Relaxed structures: YZn2Al2

The amount of In in YZn2Al2 was varied, by putting it in place of one Al atom in cells of 25 and 10 atoms. In each cell the atoms and the lattice relaxed.

YZn2Al2 (I4/mmm), relaxed in GAM (VASP):
{"group": "I4/mmm", "cell": {"a": 4.074, "c": 10.971}, "sites": [["Al", "4d", 0, 0.5, 0.25], ["Y", "2a", 0, 0, 0], ["Zn", "4e", 0, 0, 0.3923]]}

YZn2Al2 (I4/mmm), relaxed in r2SCAN+SOC (our DFT code):
{"group": "I4/mmm", "cell": {"a": 4.077, "c": 10.915}, "sites": [["Al", "4d", 0, 0.5, 0.25], ["Y", "2a", 0, 0, 0], ["Zn", "4e", 0, 0, 0.3913]]}

YZn2Al2 (I4/mmm), relaxed in LDA (CP2K):
{"group": "I4/mmm", "cell": {"a": 4.003, "c": 10.748}, "sites": [["Al", "4d", 0, 0.5, 0.25], ["Y", "2a", 0, 0, 0], ["Zn", "4e", 0, 0, 0.3914]]}

In substituting for Al in YZn2Al2 (I4/mmm), 10% In, relaxed in r2SCAN (our DFT code):
{"group": "I-4", "cell": {"a": 9.153, "c": 11.003}, "sites": [["Al", "2d", 0, 0.5, 0.75], ["Al", "8g", 0.0993, 0.7995, 0.7486], ["Al", "8g", 0.1014, 0.8045, 0.2502], ["In", "2c", 0, 0.5, 0.25], ["Y", "2a", 0, 0, 0], ["Y", "8g", 0.0992, 0.2997, 0.5006], ["Zn", "4e", 0, 0, 0.3922], ["Zn", "8g", 0.0995, 0.3005, 0.8911], ["Zn", "8g", 0.1039, 0.292, 0.1062]]}

In substituting for Al in YZn2Al2 (I4/mmm), 10% In, relaxed in PBEsol (our DFT code):
{"group": "I-4", "cell": {"a": 9.097, "c": 10.942}, "sites": [["Al", "2d", 0, 0.5, 0.75], ["Al", "8g", 0.0994, 0.7994, 0.7485], ["Al", "8g", 0.1014, 0.8042, 0.2501], ["In", "2c", 0, 0.5, 0.25], ["Y", "2a", 0, 0, 0], ["Y", "8g", 0.0992, 0.2998, 0.5005], ["Zn", "4e", 0, 0, 0.3925], ["Zn", "8g", 0.0993, 0.3006, 0.8914], ["Zn", "8g", 0.104, 0.292, 0.106]]}

In substituting for Al in YZn2Al2 (I4/mmm), 10% In, relaxed in GAM (VASP):
{"group": "I-4", "cell": {"a": 9.163, "c": 11.069}, "sites": [["Al", "2d", 0, 0.5, 0.75], ["Al", "8g", 0.0995, 0.7982, 0.7463], ["Al", "8g", 0.1017, 0.8059, 0.2493], ["In", "2c", 0, 0.5, 0.25], ["Y", "2a", 0, 0, 0], ["Y", "8g", 0.0991, 0.2993, 0.5006], ["Zn", "4e", 0, 0, 0.3935], ["Zn", "8g", 0.0964, 0.3007, 0.8933], ["Zn", "8g", 0.1056, 0.2905, 0.1064]]}

In substituting for Al in YZn2Al2 (I4/mmm), 10% In, relaxed in r2SCAN+SOC (our DFT code):
{"group": "I-4", "cell": {"a": 9.151, "c": 11.004}, "sites": [["Al", "2d", 0, 0.5, 0.75], ["Al", "8g", 0.0994, 0.7996, 0.7488], ["Al", "8g", 0.1014, 0.8044, 0.2503], ["In", "2c", 0, 0.5, 0.25], ["Y", "2a", 0, 0, 0], ["Y", "8g", 0.0992, 0.2997, 0.5007], ["Zn", "4e", 0, 0, 0.3922], ["Zn", "8g", 0.0996, 0.3005, 0.891], ["Zn", "8g", 0.1038, 0.2921, 0.1061]]}

In substituting for Al in YZn2Al2 (I4/mmm), 10% In, relaxed in HSE06 (our DFT code):
{"group": "I-4", "cell": {"a": 9.175, "c": 11.157}, "sites": [["Al", "2d", 0, 0.5, 0.75], ["Al", "8g", 0.0994, 0.7996, 0.7487], ["Al", "8g", 0.1015, 0.8044, 0.2503], ["In", "2c", 0, 0.5, 0.25], ["Y", "2a", 0, 0, 0], ["Y", "8g", 0.0991, 0.2998, 0.5004], ["Zn", "4e", 0, 0, 0.3928], ["Zn", "8g", 0.0996, 0.3004, 0.8916], ["Zn", "8g", 0.1037, 0.2923, 0.1057]]}

In substituting for Al in YZn2Al2 (I4/mmm), 25% In, relaxed in r2SCAN (our DFT code):
10
Lattice="4.1281 -4.1281 0 4.1155 4.1155 0 -2.0641 2.0641 5.5505" pbc="T T T"
Y 0.006 0.006 0
Y 4.115 -0.013 0
Zn 2.134 2.055 1.181
Zn 6.104 2.054 1.181
Al 2.061 -0.003 2.775
In -0.003 2.061 2.775
Al 4.119 2.055 2.775
Al 2.055 4.119 2.775
Zn 4.119 0.07 4.37
Zn 4.118 4.04 4.37

In substituting for Al in YZn2Al2 (I4/mmm), 25% In, relaxed in PBEsol (our DFT code):
10
Lattice="4.1016 -4.1016 0 4.0903 4.0903 0 -2.0508 2.0508 5.5148" pbc="T T T"
Y 0.008 0.008 0
Y 4.088 -0.013 0
Zn 2.121 2.042 1.171
Zn 6.066 2.043 1.171
Al 2.048 -0.003 2.757
In -0.003 2.048 2.757
Al 4.093 2.042 2.757
Al 2.042 4.093 2.757
Zn 4.093 0.07 4.344
Zn 4.093 4.015 4.344

In substituting for Al in YZn2Al2 (I4/mmm), 25% In, relaxed in GAM (VASP):
10
Lattice="4.144 -4.144 0 4.1332 4.1332 0 -2.072 2.072 5.5939" pbc="T T T"
Y 0.008 0.008 0
Y 4.13 -0.014 0
Zn 2.153 2.062 1.177
Zn 6.118 2.066 1.177
Al 2.069 -0.003 2.797
In -0.003 2.069 2.797
Al 4.136 2.064 2.797
Al 2.064 4.136 2.797
Zn 4.134 0.081 4.416
Zn 4.138 4.046 4.416

In substituting for Al in YZn2Al2 (I4/mmm), 25% In, relaxed in r2SCAN+SOC (our DFT code):
10
Lattice="4.1279 -4.1279 0 4.1154 4.1154 0 -2.064 2.064 5.5493" pbc="T T T"
Y 0.006 0.006 0
Y 4.115 -0.013 0
Zn 2.133 2.055 1.18
Zn 6.104 2.054 1.18
Al 2.061 -0.003 2.775
In -0.003 2.061 2.775
Al 4.119 2.055 2.775
Al 2.055 4.119 2.775
Zn 4.119 0.069 4.369
Zn 4.118 4.04 4.369

In substituting for Al in YZn2Al2 (I4/mmm), 25% In, relaxed in HSE06 (our DFT code):
10
Lattice="4.1438 -4.1438 0 4.1296 4.1296 0 -2.0719 2.0719 5.6125" pbc="T T T"
Y 0.008 0.008 0
Y 4.128 -0.016 0
Zn 2.139 2.063 1.191
Zn 6.128 2.059 1.191
Al 2.068 -0.004 2.806
In -0.004 2.068 2.806
Al 4.133 2.061 2.806
Al 2.061 4.133 2.806
Zn 4.135 0.067 4.421
Zn 4.131 4.056 4.421

In substituting for Al in YZn2Al2 (I4/mmm), 25% In, relaxed in LDA (CP2K):
10
Lattice="4.0563 -4.0563 0 4.046 4.046 0 -2.0281 2.0281 5.4511" pbc="T T T"
Y 0.008 0.008 0
Y 4.043 -0.013 0
Zn 2.103 2.019 1.16
Zn 5.994 2.022 1.16
Al 2.026 -0.003 2.726
In -0.003 2.026 2.726
Al 4.049 2.02 2.726
Al 2.02 4.049 2.726
Zn 4.047 0.075 4.292
Zn 4.05 3.966 4.292
